Relaxed structures: GaAl3N3P

In GaAl3N3P, one Ga atom in 4 was replaced by Si or Cd. All runs used one cell of 32 atoms, in which the atoms and the lattice relaxed.

GaAl3N3P (Pm), relaxed in PBEsol (VASP):
{"group": "Pm", "cell": {"a": 5.361, "b": 3.295, "c": 5.744, "beta": 90.06}, "sites": [["Al", "1a", 0.4715, 0, 0.6269], ["Al", "1a", 0.9832, 0, 0.3337], ["Al", "1b", 0.0634, 0.5, 0.8322], ["Ga", "1b", 0.4789, 0.5, 0.2001], ["N", "1a", 0.1224, 0, 0.6516], ["N", "1a", 0.6215, 0, 0.3375], ["N", "1b", 0.1075, 0.5, 0.1788], ["P", "1b", 0.6315, 0.5, 0.8393]]}

Si substituting for Ga in GaAl3N3P (Pm), 1 in 4, relaxed in r2SCAN (VASP):
32
Lattice="-5.3373 0 5.7026 5.3475 0 5.7122 5.3424 6.6236 0.0048" pbc="T T T"
P 3.347 4.961 0.926
N 0.656 0.015 1.97
Al 2.52 3.289 2.127
N -1.976 0.021 3.759
N 3.265 0.182 3.833
N 3.265 3.13 3.833
Al -0.058 3.332 3.785
Al 5.249 3.279 3.825
Al 5.285 6.604 3.79
Ga -2.756 1.656 4.549
Ga 2.552 4.979 4.536
Ga 7.895 4.956 4.541
Si 2.583 1.656 4.568
N 0.772 1.656 4.672
N 0.542 4.984 4.693
N 5.885 4.951 4.698
P -1.929 1.656 6.608
P 3.323 1.656 6.594
P 3.352 4.975 6.633
Al 0.376 1.656 6.696
Al 5.656 1.656 6.667
Al 0.323 4.973 6.675
Al 5.666 4.962 6.68
N 0.651 3.316 7.712
N 6.003 3.297 7.682
N 5.993 6.619 7.717
Al -2.817 0.023 7.829
Al 2.518 3.33 7.847
Al 7.86 6.606 7.852
Al -0.088 0.033 9.528
N 3.371 3.291 9.471
N 0.589 1.656 10.412

Si substituting for Ga in GaAl3N3P (Pm), 1 in 4, relaxed in PBEsol (VASP):
32
Lattice="-5.3313 0 5.7058 5.3556 0 5.7286 5.3434 6.6177 0.0114" pbc="T T T"
P 3.358 4.959 0.927
N 0.652 0.015 1.975
Al 2.523 3.282 2.133
N -1.979 0.011 3.773
N 3.266 0.167 3.85
N 3.266 3.142 3.85
Al -0.056 3.328 3.795
Al 5.251 3.281 3.839
Al 5.287 6.599 3.806
Ga -2.763 1.654 4.543
Si 2.583 1.654 4.575
Ga 2.555 4.973 4.551
Ga 7.898 4.954 4.563
N 0.77 1.654 4.678
N 5.9 4.949 4.712
N 0.556 4.978 4.701
P -1.915 1.654 6.601
P 3.338 1.654 6.601
P 3.37 4.968 6.644
Al 0.397 1.654 6.705
Al 5.68 1.654 6.683
Al 0.349 4.968 6.687
Al 5.693 4.958 6.698
N 0.652 3.314 7.727
N 6.008 3.294 7.704
N 5.996 6.613 7.739
Al -2.808 0.027 7.839
Al 2.525 3.323 7.868
Al 7.868 6.603 7.879
Al -0.08 0.028 9.545
N 3.377 3.298 9.501
N 0.599 1.654 10.428

Cd substituting for Ga in GaAl3N3P (Pm), 1 in 4, spin-polarized, relaxed in r2SCAN (VASP):
32
Lattice="-5.475 0 5.8261 5.4349 0 5.7887 5.455 6.4987 -0.0187" pbc="T T T"
P 3.463 4.92 0.892
N 6.145 6.47 2.022
Al 2.555 3.306 2.193
N 3.5 3.435 3.727
Al 5.374 3.278 3.843
N -2.106 0.007 3.854
Al -0.148 0.007 3.883
Al -0.148 3.243 3.883
Cd 2.546 1.625 4.606
Ga 2.603 4.877 4.636
Ga 8.058 4.871 4.617
Ga -2.862 1.625 4.673
N 0.327 1.625 4.81
N 0.598 4.856 4.789
N 6.053 4.892 4.77
P 3.443 4.828 6.7
P -2.087 1.625 6.779
Al 0.238 1.625 6.758
P 3.517 1.625 6.784
Al 5.817 1.625 6.775
Al 0.313 4.863 6.77
Al 5.768 4.885 6.751
N 0.665 0.013 7.807
N 0.665 3.237 7.807
N 6.125 3.278 7.83
Al 2.521 0.028 7.999
Al 2.521 3.221 7.999
Al 2.535 6.442 8
N 3.48 6.313 9.534
N 3.328 3.242 9.643
Al 5.354 6.47 9.65
N 0.565 1.625 10.582

Cd substituting for Ga in GaAl3N3P (Pm), 1 in 4, spin-polarized, relaxed in PBEsol (VASP):
32
Lattice="-5.463 0 5.8209 5.4436 0 5.8029 5.4533 6.4899 -0.009" pbc="T T T"
P 3.467 4.91 0.893
N 6.137 6.461 2.038
Al 2.555 3.298 2.206
N 3.502 3.429 3.747
N -2.1 0.007 3.859
Al -0.144 0.004 3.885
Al -0.144 3.241 3.885
Al 5.379 3.27 3.86
Cd 2.541 1.622 4.605
Ga 2.604 4.872 4.642
Ga 8.057 4.863 4.633
Ga -2.856 1.622 4.665
N 0.337 1.622 4.815
N 0.609 4.851 4.793
N 6.062 4.884 4.784
P 3.458 4.825 6.705
P -2.069 1.622 6.77
Al 0.266 1.622 6.763
P 3.53 1.622 6.772
Al 5.841 1.622 6.789
Al 0.337 4.856 6.774
Al 5.791 4.879 6.765
N 0.673 0.014 7.819
N 0.673 3.231 7.819
N 6.127 3.273 7.85
Al 2.536 0.03 8.011
Al 2.536 3.215 8.011
Al 2.545 6.437 8.018
N 3.492 6.306 9.559
N 3.343 3.238 9.662
Al 5.369 6.465 9.672
N 0.589 1.622 10.592
